Relaxed structures from a DFT study of P on Al's site in Al2O3 (R-3c); neutral

They can include metastable forms, forms that only their symmetry keeps from distorting, and reference structures, such as a clean host or a free molecule. Many lattices were held, and may come from another functional.

A supercell with the defect (31 Al, 48 O and 1 P atoms), relaxed in r2SCAN:
80
Lattice="-4.7539 -8.2341 0 -9.5079 0 0 -4.7539 -2.7447 -8.6536" pbc="T T T"
Al -9.536 -8.2 -8.468
Al -7.144 -4.158 -8.468
Al -11.84 -4.108 -8.469
Al -14.26 -8.233 -8.394
O -8.64 -9.662 -7.692
O -13.554 -4.15 -7.692
O -6.328 -2.649 -7.692
O -13.304 -9.614 -7.566
O -15.934 -8.37 -7.566
O -11.151 -8.35 -7.568
O -8.787 -6.758 -7.581
O -13.543 -6.712 -7.566
O -10.967 -5.477 -7.581
O -6.206 -5.482 -7.568
O -8.766 -4.23 -7.58
O -11.163 -2.632 -7.568
P -4.752 -2.744 -6.995
Al -7.146 -6.874 -6.726
Al -11.886 -6.84 -6.726
Al -9.487 -2.752 -6.726
Al -16.605 -9.635 -6.187
Al -11.874 -9.565 -6.188
Al -14.302 -5.503 -6.187
Al -9.507 -5.489 -6.244
O -14.941 -9.72 -5.414
O -12.635 -8.082 -5.415
O -7.885 -8.14 -5.43
O -15.206 -6.902 -5.414
O -10.439 -6.839 -5.405
O -12.612 -5.57 -5.429
O -7.87 -5.623 -5.404
O -10.21 -4.007 -5.405
O -8.022 -2.759 -5.429
O -10.37 -9.609 -5.233
O -5.507 -4.179 -5.231
O -12.641 -2.681 -5.231
Al -14.26 -8.234 -4.566
Al -9.521 -8.212 -4.536
Al -11.857 -4.115 -4.536
Al -7.142 -4.14 -4.536
Al -4.753 -2.744 -4.218
Al -7.137 -6.871 -4.084
Al -11.889 -6.849 -4.084
Al -9.494 -2.746 -4.084
O -6.21 -8.25 -3.26
O -13.546 -6.962 -3.26
O -8.764 -1.252 -3.26
O -10.977 -8.175 -3.189
O -8.777 -6.965 -3.24
O -11.15 -5.38 -3.24
O -6.445 -5.418 -3.188
O -8.592 -4.119 -3.24
O -3.816 -4.11 -3.226
O -11.097 -2.871 -3.188
O -6.404 -2.872 -3.226
O -4.038 -1.249 -3.227
Al -9.506 -5.489 -2.396
Al -4.761 -5.473 -2.44
Al -7.112 -1.372 -2.44
Al -2.385 -1.387 -2.44
Al -14.261 -8.234 -1.944
Al -9.5 -8.24 -1.93
Al -11.893 -4.119 -1.929
Al -7.127 -4.107 -1.929
O -12.602 -8.341 -1.104
O -7.855 -8.345 -1.085
O -10.209 -6.753 -1.065
O -5.491 -6.746 -1.104
O -12.805 -5.492 -1.084
O -8.061 -5.465 -1.064
O -10.249 -4.25 -1.064
O -5.484 -4.223 -1.079
O -7.86 -2.632 -1.085
O -3.107 -2.64 -1.079
O -10.427 -1.382 -1.103
O -5.666 -1.371 -1.079
Al -11.857 -6.86 -0.276
Al -7.145 -6.84 -0.276
Al -9.518 -2.768 -0.276
Al -4.753 -2.744 -0.245

A supercell with the defect (63 Al, 96 O and 1 P atoms), relaxed in r2SCAN:
160
Lattice="9.5079 -5.4894 -4.3268 0 10.9788 -4.3268 9.5079 5.4894 4.3268" pbc="T T T"
P 9.508 5.489 -7.004
Al 9.471 2.737 -6.183
Al 11.91 6.833 -6.183
Al 7.143 6.897 -6.183
O 11.147 0.122 -5.415
O 8.571 1.341 -5.406
O 11.159 2.654 -5.428
O 6.227 5.477 -5.428
O 4.04 6.753 -5.415
O 13.569 6.752 -5.406
O 11.138 8.336 -5.428
O 6.384 8.375 -5.406
O 13.337 9.593 -5.415
O 8.753 4.062 -5.228
O 11.122 5.549 -5.228
O 8.649 6.857 -5.228
Al 9.504 0.003 -4.562
Al 4.759 8.236 -4.562
Al 14.261 8.229 -4.562
Al 7.118 4.098 -4.525
Al 11.908 4.115 -4.525
Al 9.498 8.255 -4.525
Al 9.508 5.489 -4.204
Al 9.474 -2.705 -4.144
Al 7.121 1.363 -4.074
Al 11.882 1.37 -4.09
Al 4.754 5.493 -4.09
Al 14.276 5.485 -4.074
Al 2.428 9.616 -4.144
Al 7.128 9.62 -4.074
Al 11.888 9.605 -4.09
Al 16.622 9.557 -4.144
O 10.367 -4.173 -3.38
O 0.711 9.577 -3.38
O 17.446 11.064 -3.379
O 10.229 -1.273 -3.256
O 10.231 1.261 -3.251
O 5.485 6.978 -3.251
O 3.292 8.246 -3.256
O 12.809 8.23 -3.251
O 15.004 9.494 -3.256
O 7.868 -2.874 -3.242
O 12.577 -2.884 -3.248
O 5.49 -1.267 -3.245
O 8.051 -0.012 -3.244
O 12.796 -0.01 -3.249
O 5.473 1.255 -3.242
O 14.986 1.255 -3.244
O 7.817 2.812 -3.179
O 12.621 2.839 -3.244
O 3.102 2.862 -3.244
O 5.656 4.119 -3.244
O 10.448 4.118 -3.219
O 15.193 4.112 -3.242
O 3.102 5.391 -3.249
O 7.851 5.36 -3.219
O 12.672 5.363 -3.179
O 17.368 5.388 -3.245
O 0.722 7.018 -3.248
O 10.225 6.989 -3.219
O 15 6.978 -3.244
O 8.035 8.293 -3.179
O 17.571 8.251 -3.242
O 5.473 9.502 -3.244
O 10.247 9.51 -3.244
O 3.085 11.091 -3.242
O 7.859 11.101 -3.242
O 12.626 11.086 -3.249
O 5.666 12.347 -3.245
O 15.225 12.334 -3.248
O 10.436 12.35 -3.244
Al 7.136 -1.371 -2.394
Al 11.871 -1.386 -2.406
Al 4.751 2.747 -2.404
Al 14.261 2.741 -2.404
Al 9.503 2.759 -2.415
Al 11.875 6.85 -2.415
Al 2.372 6.881 -2.406
Al 7.146 6.859 -2.415
Al 16.636 6.865 -2.394
Al 4.753 10.974 -2.394
Al 9.511 10.98 -2.404
Al 14.281 10.974 -2.406
Al 4.764 0.001 -1.937
Al 9.503 0.005 -1.917
Al 14.252 -0.009 -1.932
Al 2.374 4.13 -1.932
Al 7.133 4.119 -1.913
Al 11.882 4.118 -1.913
Al 16.633 4.125 -1.937
Al 4.761 8.235 -1.917
Al 9.509 8.231 -1.913
Al 14.26 8.227 -1.917
Al 7.127 12.342 -1.937
Al 11.898 12.347 -1.932
O 3.843 -1.369 -1.092
O 8.582 -1.355 -1.07
O 6.401 -0.1 -1.081
O 11.159 -0.116 -1.088
O 15.907 -0.121 -1.097
O 4.028 1.481 -1.089
O 8.786 1.481 -1.073
O 13.543 1.472 -1.077
O 10.971 2.737 -1.076
O 15.719 2.748 -1.089
O 1.45 2.753 -1.097
O 6.194 2.752 -1.069
O 4.011 4.004 -1.077
O 8.781 4 -1.073
O 13.536 3.988 -1.069
O 18.28 4.012 -1.092
O 6.393 5.599 -1.076
O 11.161 5.604 -1.073
O 15.902 5.593 -1.081
O 3.828 6.863 -1.088
O 8.582 6.864 -1.073
O 13.341 6.868 -1.073
O 6.398 8.119 -1.073
O 11.161 8.133 -1.076
O 15.898 8.11 -1.07
O 4.044 9.713 -1.07
O 8.795 9.728 -1.069
O 13.537 9.722 -1.088
O 6.221 10.975 -1.081
O 10.97 10.993 -1.077
O 8.777 12.239 -1.089
O 6.401 13.825 -1.092
O 11.167 13.836 -1.097
Al 2.393 1.379 -0.279
Al 16.625 1.383 -0.279
Al 9.508 5.489 -0.263
Al 9.506 13.706 -0.279
Al 7.13 1.38 -0.248
Al 11.889 1.367 -0.245
Al 4.748 5.488 -0.245
Al 14.256 5.485 -0.248
Al 7.138 9.603 -0.248
Al 11.887 9.613 -0.245
Al 4.745 2.739 0.242
Al 9.511 2.738 0.229
Al 14.272 2.739 0.242
Al 7.124 6.862 0.229
Al 11.889 6.867 0.229
Al 9.508 10.99 0.242
O 7.855 2.631 1.072
O 12.627 2.626 1.081
O 5.469 4.22 1.081
O 10.238 4.226 1.069
O 8.049 5.489 1.069
O 12.81 5.487 1.072
O 10.237 6.753 1.069
O 7.859 8.35 1.072
O 10.428 9.622 1.081
Al 7.129 4.116 1.892
Al 11.887 4.116 1.892
Al 9.508 8.236 1.892
Al 9.508 5.489 2.365
O 8.587 4.101 3.207
O 11.171 5.386 3.207
O 8.766 6.981 3.207

A supercell with the defect (31 Al, 48 O and 1 P atoms), relaxed in HSE06:
80
Lattice="-4.7509 -8.2288 0 -9.5018 0 0 -4.7509 -2.7429 -8.6486" pbc="T T T"
Al -9.532 -8.197 -8.467
Al -7.138 -4.156 -8.467
Al -11.834 -4.103 -8.467
Al -14.252 -8.228 -8.39
O -8.648 -9.673 -7.696
O -13.554 -4.129 -7.696
O -6.304 -2.651 -7.695
O -13.293 -9.61 -7.563
O -15.928 -8.369 -7.563
O -11.145 -8.345 -7.566
O -8.784 -6.756 -7.579
O -13.537 -6.704 -7.563
O -10.962 -5.471 -7.579
O -6.203 -5.479 -7.565
O -8.759 -4.228 -7.578
O -11.157 -2.63 -7.566
P -4.75 -2.743 -7.001
Al -7.145 -6.872 -6.725
Al -11.88 -6.834 -6.725
Al -9.48 -2.752 -6.725
Al -16.593 -9.632 -6.18
Al -11.867 -9.555 -6.181
Al -14.297 -5.501 -6.18
Al -9.502 -5.486 -6.241
O -14.929 -9.715 -5.413
O -12.629 -8.074 -5.414
O -7.883 -8.137 -5.43
O -15.199 -6.901 -5.413
O -10.435 -6.834 -5.404
O -12.606 -5.565 -5.429
O -7.867 -5.622 -5.404
O -10.203 -4.005 -5.404
O -8.016 -2.759 -5.429
O -10.366 -9.6 -5.229
O -5.506 -4.18 -5.227
O -12.63 -2.68 -5.227
Al -14.252 -8.229 -4.566
Al -9.517 -8.207 -4.536
Al -11.85 -4.112 -4.535
Al -7.137 -4.139 -4.535
Al -4.75 -2.743 -4.227
Al -7.135 -6.868 -4.083
Al -11.882 -6.844 -4.083
Al -9.488 -2.745 -4.083
O -6.208 -8.246 -3.262
O -13.539 -6.957 -3.261
O -8.758 -1.251 -3.262
O -10.971 -8.168 -3.188
O -8.772 -6.961 -3.24
O -11.144 -5.377 -3.24
O -6.444 -5.416 -3.187
O -8.588 -4.117 -3.24
O -3.813 -4.108 -3.226
O -11.089 -2.871 -3.186
O -6.402 -2.871 -3.226
O -4.037 -1.248 -3.226
Al -9.501 -5.486 -2.397
Al -4.761 -5.469 -2.444
Al -7.107 -1.371 -2.444
Al -2.385 -1.389 -2.444
Al -14.253 -8.229 -1.945
Al -9.493 -8.236 -1.93
Al -11.887 -4.118 -1.929
Al -7.124 -4.104 -1.929
O -12.593 -8.335 -1.109
O -7.849 -8.34 -1.084
O -10.202 -6.749 -1.065
O -5.49 -6.741 -1.109
O -12.798 -5.49 -1.084
O -8.058 -5.461 -1.064
O -10.244 -4.25 -1.064
O -5.482 -4.221 -1.08
O -7.857 -2.629 -1.084
O -3.106 -2.639 -1.08
O -10.422 -1.384 -1.108
O -5.663 -1.371 -1.08
Al -11.85 -6.857 -0.28
Al -7.14 -6.835 -0.28
Al -9.515 -2.767 -0.28
Al -4.751 -2.743 -0.248

A supercell with the defect (31 Al, 48 O and 1 P atoms), relaxed in PBEsol:
80
Lattice="-4.7727 -8.2666 0 -9.5455 0 0 -4.7727 -2.7555 -8.6721" pbc="T T T"
Al -9.569 -8.236 -8.478
Al -7.173 -4.168 -8.477
Al -11.893 -4.128 -8.478
Al -14.318 -8.266 -8.415
O -8.644 -9.667 -7.682
O -13.594 -4.212 -7.682
O -6.401 -2.65 -7.682
O -13.368 -9.649 -7.587
O -15.99 -8.397 -7.586
O -11.198 -8.383 -7.589
O -8.821 -6.779 -7.599
O -13.596 -6.75 -7.586
O -11.007 -5.503 -7.6
O -6.23 -5.505 -7.589
O -8.807 -4.248 -7.599
O -11.208 -2.641 -7.589
P -4.771 -2.755 -6.946
Al -11.933 -6.874 -6.748
Al -7.171 -6.897 -6.748
Al -9.532 -2.762 -6.748
Al -9.545 -5.511 -6.26
Al -16.679 -9.664 -6.218
Al -11.927 -9.614 -6.22
Al -14.348 -5.523 -6.218
O -15.01 -9.76 -5.428
O -7.911 -8.166 -5.44
O -12.68 -8.122 -5.429
O -15.263 -6.922 -5.428
O -10.48 -6.871 -5.421
O -12.661 -5.602 -5.439
O -7.899 -5.643 -5.421
O -10.256 -4.022 -5.421
O -8.064 -2.769 -5.439
O -10.391 -9.667 -5.275
O -5.523 -4.169 -5.273
O -12.719 -2.7 -5.273
Al -14.318 -8.267 -4.583
Al -9.557 -8.246 -4.558
Al -7.171 -4.154 -4.557
Al -11.907 -4.134 -4.557
Al -4.772 -2.756 -4.191
Al -11.937 -6.879 -4.095
Al -7.164 -6.898 -4.095
Al -9.534 -2.755 -4.095
O -6.233 -8.28 -3.267
O -13.598 -6.994 -3.266
O -8.814 -6.996 -3.252
O -11.197 -5.4 -3.252
O -8.624 -4.136 -3.252
O -8.804 -1.257 -3.267
O -11.019 -8.218 -3.208
O -6.465 -5.432 -3.207
O -3.833 -4.126 -3.24
O -11.152 -2.881 -3.206
O -6.429 -2.883 -3.24
O -4.056 -1.256 -3.241
Al -9.545 -5.511 -2.409
Al -4.778 -5.499 -2.445
Al -7.146 -1.379 -2.445
Al -2.394 -1.389 -2.445
Al -14.318 -8.267 -1.942
Al -9.541 -8.272 -1.934
Al -11.938 -4.134 -1.933
Al -7.157 -4.127 -1.933
O -12.655 -8.378 -1.1
O -7.888 -8.381 -1.095
O -10.254 -6.778 -1.075
O -5.509 -6.774 -1.1
O -12.858 -5.513 -1.094
O -8.095 -5.492 -1.074
O -10.287 -4.267 -1.074
O -5.504 -4.244 -1.087
O -7.89 -2.643 -1.095
O -3.119 -2.648 -1.087
O -10.471 -1.384 -1.099
O -5.693 -1.378 -1.086
Al -11.908 -6.886 -0.279
Al -7.174 -6.871 -0.278
Al -9.554 -2.778 -0.278
Al -4.772 -2.756 -0.251
